Relaxed structures: B6Sb5P

Shear strain was applied to B6Sb5P between [11-20] and [0001]. The strain is the decrease of the right angle between them, in hundredths of a radian. Indices refer to the conventional cell of the ordered crystal (P31m). Only the atoms relaxed in the strained cells.

B6Sb5P (P31m), relaxed in r2SCAN+D3(BJ)-ATM:
{"group": "P31m", "cell": {"a": 6.229, "c": 5.943}, "sites": [["B", "1a", 0, 0, 0.5409], ["B", "2b", "1/3", "2/3", 0.4927], ["B", "3c", 0, 0.2985, 0.9912], ["P", "1a", 0, 0, 0.8764], ["Sb", "2b", "1/3", "2/3", 0.8716], ["Sb", "3c", 0, 0.3238, 0.3751]]}

B6Sb5P (P31m), +1.5% shear strain between [11-20] and [0001], relaxed in r2SCAN:
{"group": "Cm", "cell": {"a": 6.251, "b": 10.827, "c": 5.963, "beta": 90.86}, "sites": [["B", "2a", 0.1664, 0.5, 0.4592], ["B", "2a", 0.4644, 0.5, 0.0087], ["B", "4b", 0.0169, 0.3508, 0.0088], ["B", "4b", 0.1664, 0.1667, 0.5073], ["P", "2a", 0.1667, 0.5, 0.1235], ["Sb", "2a", 0.4913, 0.5, 0.6249], ["Sb", "4b", 0.0055, 0.3381, 0.6247], ["Sb", "4b", 0.1668, 0.1666, 0.1284]]}

B6Sb5P (P31m), +1.5% shear strain between [11-20] and [0001], relaxed in PBEsol:
{"group": "Cm", "cell": {"a": 6.22, "b": 10.772, "c": 5.93, "beta": 90.86}, "sites": [["B", "2a", 0.1663, 0.5, 0.4586], ["B", "2a", 0.4644, 0.5, 0.0089], ["B", "4b", 0.0168, 0.3507, 0.009], ["B", "4b", 0.1664, 0.1667, 0.5074], ["P", "2a", 0.1667, 0.5, 0.1234], ["Sb", "2a", 0.4912, 0.5, 0.6251], ["Sb", "4b", 0.0057, 0.3382, 0.625], ["Sb", "4b", 0.1668, 0.1666, 0.1281]]}

B6Sb5P (P31m), +3% shear strain between [11-20] and [0001], relaxed in r2SCAN:
{"group": "Cm", "cell": {"a": 6.251, "b": 10.827, "c": 5.963, "beta": 91.72}, "sites": [["B", "2a", 0.166, 0.5, 0.4591], ["B", "2a", 0.4638, 0.5, 0.0086], ["B", "4b", 0.0163, 0.3507, 0.0088], ["B", "4b", 0.1661, 0.1667, 0.5073], ["P", "2a", 0.1667, 0.5, 0.1235], ["Sb", "2a", 0.4921, 0.5, 0.625], ["Sb", "4b", 0.0063, 0.3381, 0.6247], ["Sb", "4b", 0.1669, 0.1666, 0.1285]]}

B6Sb5P (P31m), +3% shear strain between [11-20] and [0001], relaxed in PBEsol:
{"group": "Cm", "cell": {"a": 6.22, "b": 10.772, "c": 5.931, "beta": 91.72}, "sites": [["B", "2a", 0.1659, 0.5, 0.4585], ["B", "2a", 0.4636, 0.5, 0.0088], ["B", "4b", 0.0162, 0.3507, 0.009], ["B", "4b", 0.1661, 0.1667, 0.5074], ["P", "2a", 0.1668, 0.5, 0.1234], ["Sb", "2a", 0.4921, 0.5, 0.6253], ["Sb", "4b", 0.0065, 0.3382, 0.625], ["Sb", "4b", 0.167, 0.1666, 0.1281]]}

B6Sb5P (P31m), +4.5% shear strain between [11-20] and [0001], relaxed in r2SCAN:
{"group": "Cm", "cell": {"a": 6.252, "b": 10.827, "c": 5.964, "beta": 92.58}, "sites": [["B", "2a", 0.1657, 0.5, 0.459], ["B", "2a", 0.4631, 0.5, 0.0085], ["B", "4b", 0.0158, 0.3507, 0.0088], ["B", "4b", 0.1659, 0.1667, 0.5073], ["P", "2a", 0.1667, 0.5, 0.1236], ["Sb", "2a", 0.493, 0.5, 0.6251], ["Sb", "4b", 0.0071, 0.3381, 0.6247], ["Sb", "4b", 0.1669, 0.1666, 0.1285]]}

B6Sb5P (P31m), +4.5% shear strain between [11-20] and [0001], relaxed in PBEsol:
{"group": "Cm", "cell": {"a": 6.221, "b": 10.772, "c": 5.932, "beta": 92.58}, "sites": [["B", "2a", 0.1656, 0.5, 0.4585], ["B", "2a", 0.4629, 0.5, 0.0086], ["B", "4b", 0.0156, 0.3507, 0.009], ["B", "4b", 0.1659, 0.1667, 0.5073], ["P", "2a", 0.1668, 0.5, 0.1234], ["Sb", "2a", 0.493, 0.5, 0.6254], ["Sb", "4b", 0.0074, 0.3382, 0.625], ["Sb", "4b", 0.167, 0.1666, 0.1281]]}

B6Sb5P (P31m), +4.5% shear strain between [11-20] and [0001], relaxed in r2SCAN+D3(BJ)-ATM:
{"group": "Cm", "cell": {"a": 6.231, "b": 10.79, "c": 5.945, "beta": 92.58}, "sites": [["B", "2a", 0.1657, 0.5, 0.4589], ["B", "2a", 0.4631, 0.5, 0.0085], ["B", "4b", 0.0157, 0.3507, 0.0088], ["B", "4b", 0.1659, 0.1667, 0.5072], ["P", "2a", 0.1668, 0.5, 0.1236], ["Sb", "2a", 0.493, 0.5, 0.6252], ["Sb", "4b", 0.0072, 0.3381, 0.6248], ["Sb", "4b", 0.167, 0.1666, 0.1284]]}
